TaNiPtAl (P4mm)

TaNiPtAl was modelled from TaRuPtAl (P4mm; itself made from RuAl by substitution) by replacing Ru by Ni.

Method
PBEsol: plane-wave DFT (VASP), gave the structure

Computing times, on virtual CPUs of a shared server
Method | k-points | One run
PBEsol (VASP) | 14×14×6 | 66 s on 1 CPU
r2SCAN+rVV10 (VASP) | 14×14×6 | 14 min on 1 CPU
One run is the wall time to compute the 4-atom cell from scratch, at fixed geometry with those k-points, plus any analysis of its bands, orbitals and charges, which differs between methods.

The properties listed below are for a state with no moment on Ni. The plasma energy is the unscreened one, from the bands' slopes on the Fermi surface, which was sampled on a fine grid of its own, and not on the k-mesh. It is not the plasmon's energy, which is shifted by transitions between bands. Among metals that have been measured, Drude fits to optical data mostly come within 10% of such values for simple and noble metals. They are up to about 40% lower for transition metals and their compounds, and lower still for strongly correlated ones. The mean over directions is a root mean square. Spin-orbit coupling can matter with Pt and Ta: in tests on metals with 5d elements, it lowered the plasma energy by 5% typically and 17% at most. The product ρλ of resistivity and mean free path follows from the Fermi surface alone, which was sampled on a fine grid of its own, and not on the k-mesh. It assumes one mean free path λ for all electrons, and gives neither ρ nor λ by itself. The smaller it is, the less resistivity a thin film's or wire's surfaces add. As a guide to real films it is rough: among metals that have been measured, fits to resistivity against thickness match it for some, and are larger for most, at times tenfold. The mean over directions is a harmonic one, and can be far from the value in any one direction: here the values in the basal plane and along c differ by a factor of up to 1.6. Spin-orbit coupling can matter with Pt and Ta: in tests on W and Pt, it raised ρλ by 10 to 25%.

Properties
Property | PBEsol
Formation energy (eV/atom) | −0.653
Volume per atom (Å³) | 13.85
Drude plasma energy (mean over directions), in eV | 5.46
Resistivity times mean free path, ρλ (mean over directions), in 10⁻¹⁶ Ω m² | 9.7

It has no band gap in PBEsol, and the states at the Fermi level are mainly Ni d and Ta d. The machine-learned potential SevenNet-l3i5 has no result, as it relaxes the parent to another structure.

Stability
At 0 K, PBEsol finds no imaginary vibration at the zone centre.

Structure
Tetragonal, P4mm (No. 99), with a = 2.828 Å, c = 6.926 Å
Al 1a (0, 0, 0.977)
Ni 1b (1/2, 1/2, 0.777)
Ta 1a (0, 0, 0.520)
Pt 1b (1/2, 1/2, 0.225)